Relaxed structures: InGaN2

Hydrostatic pressure was applied to InGaN2. The atoms and the lattice relaxed at each pressure.

InGaN2 (P3m1), at 2 GPa, relaxed in PBE (Quantum ESPRESSO):
{"group": "P3m1", "cell": {"a": 3.376, "c": 5.531}, "sites": [["Ga", "1b", "1/3", "2/3", 0.0021], ["In", "1a", 0, 0, 0.5004], ["N", "1a", 0, 0, 0.8948], ["N", "1b", "1/3", "2/3", 0.3527]]}

InGaN2 (P3m1), at 4 GPa, relaxed in PBE (Quantum ESPRESSO):
{"group": "P3m1", "cell": {"a": 3.36, "c": 5.511}, "sites": [["Ga", "1b", "1/3", "2/3", 0.0019], ["In", "1a", 0, 0, 0.5008], ["N", "1a", 0, 0, 0.8949], ["N", "1b", "1/3", "2/3", 0.3524]]}

InGaN2 (P3m1), at 8 GPa, relaxed in PBE (Quantum ESPRESSO):
{"group": "P3m1", "cell": {"a": 3.332, "c": 5.474}, "sites": [["Ga", "1b", "1/3", "2/3", 0.0016], ["In", "1a", 0, 0, 0.5016], ["N", "1a", 0, 0, 0.8951], ["N", "1b", "1/3", "2/3", 0.3518]]}
